Relaxed structures: SnS

Biaxial strain was applied to SnS in the (100) plane. Positive strain is tensile. The atoms and the rest of the lattice relaxed, so that the only stress is the imposed one.

SnS (Pnma), relaxed in LAK (VASP):
{"group": "Pnma", "cell": {"a": 11.994, "b": 3.97, "c": 4.831}, "sites": [["S", "4c", 0.1599, 0.75, 0.5142], ["Sn", "4c", 0.127, 0.25, 0.1594]]}

SnS (Pnma), relaxed in LDA (CP2K):
{"group": "Pnma", "cell": {"a": 10.963, "b": 3.938, "c": 4.269}, "sites": [["S", "4c", 0.1469, 0.75, 0.5236], ["Sn", "4c", 0.1172, 0.25, 0.1212]]}

SnS (Pnma), -2% biaxial strain in the (100) plane, relaxed in r2SCAN (our DFT code):
{"group": "Pnma", "cell": {"a": 11.541, "b": 3.879, "c": 4.456}, "sites": [["S", "4c", 0.1536, 0.75, 0.5155], ["Sn", "4c", 0.1221, 0.25, 0.1255]]}

SnS (Pnma), -2% biaxial strain in the (100) plane, relaxed in PBEsol (our DFT code) (doubtful: it relaxed to a cell whose proportions differ from the given one's by over 8%):
{"group": "Pnma", "cell": {"a": 11.293, "b": 3.907, "c": 4.148}, "sites": [["S", "4c", 0.1493, 0.75, 0.5247], ["Sn", "4c", 0.1195, 0.25, 0.0925]]}

SnS (Pnma), -2% biaxial strain in the (100) plane, relaxed in LDA (CP2K):
{"group": "Pnma", "cell": {"a": 11.111, "b": 3.859, "c": 4.184}, "sites": [["S", "4c", 0.1484, 0.75, 0.5282], ["Sn", "4c", 0.1178, 0.25, 0.1113]]}

SnS (Pnma), -1% biaxial strain in the (100) plane, relaxed in r2SCAN (our DFT code):
{"group": "Pnma", "cell": {"a": 11.468, "b": 3.919, "c": 4.501}, "sites": [["S", "4c", 0.153, 0.75, 0.5131], ["Sn", "4c", 0.1219, 0.25, 0.1295]]}

SnS (Pnma), -1% biaxial strain in the (100) plane, relaxed in PBEsol (our DFT code) (doubtful: it relaxed to a cell whose proportions differ from the given one's by over 8%):
{"group": "Pnma", "cell": {"a": 11.212, "b": 3.947, "c": 4.191}, "sites": [["S", "4c", 0.1483, 0.75, 0.5239], ["Sn", "4c", 0.1193, 0.25, 0.1013]]}

SnS (Pnma), -1% biaxial strain in the (100) plane, relaxed in LDA (CP2K):
{"group": "Pnma", "cell": {"a": 11.037, "b": 3.898, "c": 4.227}, "sites": [["S", "4c", 0.1476, 0.75, 0.5261], ["Sn", "4c", 0.1176, 0.25, 0.1164]]}

SnS (Pnma), +1% biaxial strain in the (100) plane, relaxed in r2SCAN (our DFT code):
{"group": "Pnma", "cell": {"a": 11.301, "b": 3.998, "c": 4.592}, "sites": [["S", "4c", 0.1521, 0.75, 0.5076], ["Sn", "4c", 0.1209, 0.25, 0.1372]]}

SnS (Pnma), +1% biaxial strain in the (100) plane, relaxed in PBEsol (our DFT code) (doubtful: it relaxed to a cell whose proportions differ from the given one's by over 8%):
{"group": "Pnma", "cell": {"a": 11.061, "b": 4.027, "c": 4.275}, "sites": [["S", "4c", 0.1469, 0.75, 0.5199], ["Sn", "4c", 0.1184, 0.25, 0.1143]]}

SnS (Pnma), +1% biaxial strain in the (100) plane, relaxed in LDA (CP2K):
{"group": "Pnma", "cell": {"a": 10.887, "b": 3.977, "c": 4.312}, "sites": [["S", "4c", 0.1464, 0.75, 0.5205], ["Sn", "4c", 0.1166, 0.25, 0.1254]]}

SnS (Pnma), +2% biaxial strain in the (100) plane, relaxed in r2SCAN (our DFT code):
{"group": "Pnma", "cell": {"a": 11.215, "b": 4.038, "c": 4.638}, "sites": [["S", "4c", 0.1518, 0.75, 0.5043], ["Sn", "4c", 0.1202, 0.25, 0.1405]]}

SnS (Pnma), +2% biaxial strain in the (100) plane, relaxed in PBEsol (our DFT code) (doubtful: it relaxed to a cell whose proportions differ from the given one's by over 8%):
{"group": "Pnma", "cell": {"a": 10.985, "b": 4.067, "c": 4.318}, "sites": [["S", "4c", 0.1464, 0.75, 0.5173], ["Sn", "4c", 0.1178, 0.25, 0.1202]]}

SnS (Pnma), +2% biaxial strain in the (100) plane, relaxed in LAK (VASP):
{"group": "Pnma", "cell": {"a": 11.811, "b": 4.05, "c": 4.926}, "sites": [["S", "4c", 0.1597, 0.75, 0.5054], ["Sn", "4c", 0.1261, 0.25, 0.1619]]}

SnS (Pnma), +2% biaxial strain in the (100) plane, relaxed in LDA (CP2K):
{"group": "Pnma", "cell": {"a": 10.811, "b": 4.016, "c": 4.355}, "sites": [["S", "4c", 0.1461, 0.75, 0.5177], ["Sn", "4c", 0.1158, 0.25, 0.1299]]}

SnS (Pnma), +2% biaxial strain in the (100) plane, other dimensions held, relaxed in r2SCAN (our DFT code):
{"group": "Pnma", "cell": {"a": 11.387, "b": 4.038, "c": 4.638}, "sites": [["S", "4c", 0.1533, 0.75, 0.5037], ["Sn", "4c", 0.1224, 0.25, 0.1388]]}

SnS (Pnma), +2% biaxial strain in the (100) plane, other dimensions held, relaxed in PBEsol (our DFT code) (doubtful: it relaxed to a cell whose proportions differ from the given one's by over 8%):
{"group": "Pnma", "cell": {"a": 11.136, "b": 4.067, "c": 4.318}, "sites": [["S", "4c", 0.1477, 0.75, 0.5175], ["Sn", "4c", 0.1195, 0.25, 0.1185]]}

SnS (Pnma), +2% biaxial strain in the (100) plane, other dimensions held, relaxed in LDA (CP2K):
{"group": "Pnma", "cell": {"a": 10.963, "b": 4.016, "c": 4.355}, "sites": [["S", "4c", 0.1472, 0.75, 0.5183], ["Sn", "4c", 0.1176, 0.25, 0.1286]]}
